Relaxed structures: Ti2FeIr2CoAl2

In Ti2FeIr2CoAl2, every Ti atom was replaced by Sc, Zr, Nb or Ta. Each began in the structure of Ti2FeIr2CoAl2, and the atoms and the lattice relaxed within its symmetry.

Ti2FeIr2CoAl2 (P-4m2), spin-polarized, relaxed in HSE06:
{"group": "P-4m2", "cell": {"a": 4.218, "c": 5.975}, "sites": [["Al", "2g", 0, 0.5, 0.7505], ["Co", "1c", 0.5, 0.5, 0.5], ["Fe", "1a", 0, 0, 0], ["Ir", "1b", 0.5, 0.5, 0], ["Ir", "1d", 0, 0, 0.5], ["Ti", "2g", 0, 0.5, 0.2484]]}

Sc2FeIr2CoAl2 (P-4m2), spin-polarized, relaxed in HSE06 (doubtful):
{"group": "P-4m2", "cell": {"a": 4.345, "c": 6.185}, "sites": [["Al", "2g", 0, 0.5, 0.7647], ["Co", "1c", 0.5, 0.5, 0.5], ["Fe", "1a", 0, 0, 0], ["Ir", "1b", 0.5, 0.5, 0], ["Ir", "1d", 0, 0, 0.5], ["Sc", "2g", 0, 0.5, 0.2445]]}

Zr2FeIr2CoAl2 (P-4m2), spin-polarized, relaxed in HSE06:
{"group": "P-4m2", "cell": {"a": 4.385, "c": 6.213}, "sites": [["Al", "2g", 0, 0.5, 0.7509], ["Co", "1c", 0.5, 0.5, 0.5], ["Fe", "1a", 0, 0, 0], ["Ir", "1b", 0.5, 0.5, 0], ["Ir", "1d", 0, 0, 0.5], ["Zr", "2g", 0, 0.5, 0.2493]]}

Nb2FeIr2CoAl2 (P-4m2), spin-polarized, relaxed in HSE06 (doubtful):
{"group": "P-4m2", "cell": {"a": 4.309, "c": 6.264}, "sites": [["Al", "2g", 0, 0.5, 0.7468], ["Co", "1c", 0.5, 0.5, 0.5], ["Fe", "1a", 0, 0, 0], ["Ir", "1b", 0.5, 0.5, 0], ["Ir", "1d", 0, 0, 0.5], ["Nb", "2g", 0, 0.5, 0.2536]]}

Ta2FeIr2CoAl2 (P-4m2), spin-polarized, relaxed in HSE06 (doubtful):
{"group": "P-4m2", "cell": {"a": 4.306, "c": 6.269}, "sites": [["Al", "2g", 0, 0.5, 0.747], ["Co", "1c", 0.5, 0.5, 0.5], ["Fe", "1a", 0, 0, 0], ["Ir", "1b", 0.5, 0.5, 0], ["Ir", "1d", 0, 0, 0.5], ["Ta", "2g", 0, 0.5, 0.2539]]}

Zr2FeIr2CoAl2 (P-4m2), held on the lattice of Ti2FeIr2CoAl2, spin-polarized, relaxed in PBEsol:
{"group": "P-4m2", "cell": {"a": 4.196, "c": 5.94}, "sites": [["Al", "2g", 0, 0.5, 0.7501], ["Co", "1c", 0.5, 0.5, 0.5], ["Fe", "1a", 0, 0, 0], ["Ir", "1b", 0.5, 0.5, 0], ["Ir", "1d", 0, 0, 0.5], ["Zr", "2g", 0, 0.5, 0.25]]}

Zr2FeIr2CoAl2 (P-4m2), held on the lattice of Ti2FeIr2CoAl2, spin-polarized, relaxed in HSE06:
{"group": "P-4m2", "cell": {"a": 4.218, "c": 5.974}, "sites": [["Al", "2g", 0, 0.5, 0.7506], ["Co", "1c", 0.5, 0.5, 0.5], ["Fe", "1a", 0, 0, 0], ["Ir", "1b", 0.5, 0.5, 0], ["Ir", "1d", 0, 0, 0.5], ["Zr", "2g", 0, 0.5, 0.2497]]}
